Relaxed structures: HfTiIr4Zn2

The Zn and Hf atoms of HfTiIr4Zn2 were arranged in different patterns on the sites that they share. All patterns used one cell of 16 atoms with 6 of these sites, and the atoms and the lattice relaxed.

HfTiIr4Zn2 (P4/mmm), P4/mmm order with 100% unlike pairs, relaxed in r2SCAN (VASP):
{"group": "P4/mmm", "cell": {"a": 4.359, "c": 6.21}, "sites": [["Hf", "1a", 0, 0, 0], ["Ir", "4i", 0, 0.5, 0.2587], ["Ti", "1d", 0.5, 0.5, 0.5], ["Zn", "1b", 0, 0, 0.5], ["Zn", "1c", 0.5, 0.5, 0]]}

HfTiIr4Zn2 (P4/mmm), P4/mmm order with 100% unlike pairs, relaxed in PBEsol (GPAW):
{"group": "P4/mmm", "cell": {"a": 4.335, "c": 6.188}, "sites": [["Hf", "1a", 0, 0, 0], ["Ir", "4i", 0, 0.5, 0.2596], ["Ti", "1d", 0.5, 0.5, 0.5], ["Zn", "1b", 0, 0, 0.5], ["Zn", "1c", 0.5, 0.5, 0]]}

HfTiIr4Zn2 (I4mm), relaxed in PBEsol (GPAW):
{"group": "I4mm", "cell": {"a": 6.188, "c": 12.199}, "sites": [["Hf", "2a", 0, 0, 0.4982], ["Hf", "2a", 0, 0, 0.7493], ["Ir", "8c", 0.2426, 0.2426, 0.1255], ["Ir", "8c", 0.2471, 0.2471, 0.8746], ["Ti", "4b", 0, 0.5, 0.2497], ["Zn", "2a", 0, 0, 0.2557], ["Zn", "2a", 0, 0, 0.997], ["Zn", "4b", 0, 0.5, 0.0001]]}

HfTiIr4Zn2 (I-4m2), relaxed in PBEsol (GPAW):
{"group": "I-4m2", "cell": {"a": 6.038, "c": 12.819}, "sites": [["Hf", "2b", 0, 0, 0.5], ["Hf", "2d", 0, 0.5, 0.75], ["Ir", "16j", 0.2402, 0.2476, 0.1244], ["Ti", "4f", 0, 0.5, 0.5035], ["Zn", "2a", 0, 0, 0], ["Zn", "2c", 0, 0.5, 0.25], ["Zn", "4e", 0, 0, 0.2577]]}

HfTiIr4Zn2 (P4/mmm), P4/mmm order with 33% unlike pairs, relaxed in r2SCAN (VASP):
{"group": "P4/mmm", "cell": {"a": 4.469, "c": 5.946}, "sites": [["Hf", "1b", 0, 0, 0.5], ["Ir", "4i", 0, 0.5, 0.2445], ["Ti", "1d", 0.5, 0.5, 0.5], ["Zn", "1a", 0, 0, 0], ["Zn", "1c", 0.5, 0.5, 0]]}

HfTiIr4Zn2 (P4/mmm), P4/mmm order with 33% unlike pairs, relaxed in PBEsol (GPAW):
{"group": "P4/mmm", "cell": {"a": 4.453, "c": 5.896}, "sites": [["Hf", "1b", 0, 0, 0.5], ["Ir", "4i", 0, 0.5, 0.2431], ["Ti", "1d", 0.5, 0.5, 0.5], ["Zn", "1a", 0, 0, 0], ["Zn", "1c", 0.5, 0.5, 0]]}
